Computed properties of Ti2NbIn (P4/mmm)

The starting structure is a calculated one from the Open Quantum Materials Database.

The geometry is from r2SCAN (our DFT code, 500 eV cutoff) under symmetry constraints. Values from PBEsol (our DFT code) follow a separate relaxation.

Computing times, on virtual CPUs of a shared AMD EPYC server
Method | k-points | One run
r2SCAN (our DFT code) | 11×11×6 | 20 s on 1 CPU
PBEsol (our DFT code) | 11×11×6 | 16 s on 1 CPU
r2SCAN+D3(BJ)-ATM (our DFT code) | 11×11×6 | 27 s on 1 CPU
HSE06 (our DFT code) | 9×9×5 | 48 s on 2 CPUs
RPA@r2SCAN (VASP) | n/a | not given
One run is the wall time to compute the 4-atom cell from scratch, at fixed geometry with those k-points, plus any analysis of its bands, orbitals and charges, which differs between methods. The RPA's time for a cell covers about twenty starts of its program, on the primitive cell and several k-meshes, which count as one run.

The plasma energy is the unscreened one, from the bands' slopes on the Fermi surface, which was sampled on a fine grid of its own, and not on the k-mesh. It is not the plasmon's energy, which is shifted by transitions between bands. Among metals that have been measured, Drude fits to optical data mostly come within 10% of such values for simple and noble metals. They are up to about 40% lower for transition metals and their compounds, and lower still for strongly correlated ones. The mean over directions is a root mean square, and can be far from the value in any one direction: here the values in the basal plane and along c differ by a factor of up to 1.6. The resistivity is only the part that phonons cause in a perfect, ordered crystal, by the Boltzmann equation with harmonic phonons and no thermal expansion. In tests, half of 74 compounds measured 1.1 to 2 times r2SCAN's value, or 1.2 to 2.1 times PBEsol's, in part from their defects. A quarter measured more, carbides often several times as much, and a few about a third less than was computed. With a mean free path under about 3 nm a real metal's resistivity begins to saturate. That is left out, and may be why PBEsol puts titanium's and vanadium's about 25% high. Vanadium's is 60% high in r2SCAN, which makes its coupling too strong. The mean over directions is the inverse of the mean conductivity, and is near a polycrystal's value.

The crystal is tetragonal, P4/mmm (No. 123), with a = 3.365 Å, c = 6.467 Å. Its sites are Ti 2g (0, 0, 0.226); Nb 1c (1/2, 1/2, 0); In 1d (1/2, 1/2, 1/2).

Property | r2SCAN | PBEsol
Formation energy (eV/atom) | −0.206 | −0.190
Volume per atom (Å³) | 18.30 | 17.75
Resistivity from phonons at 300 K (mean over directions), in μΩ cm | 41.7 | 35.3
Drude plasma energy (mean over directions), in eV | 4.43 | 4.46

It has no band gap in r2SCAN, and the states at the Fermi level are mainly Ti d and Nb d. It has none in HSE06 either.

At 0 K, r2SCAN finds no imaginary vibration in a supercell of 128 atoms. The RPA's numerical error is about 5 meV per atom in a crystal with a clear gap and 15 in one without, or at times three times that, so it doesn't resolve smaller differences. In RPA@r2SCAN (VASP), at the r2SCAN geometry, this crystal's formation energy from the elements is −0.164 eV/atom.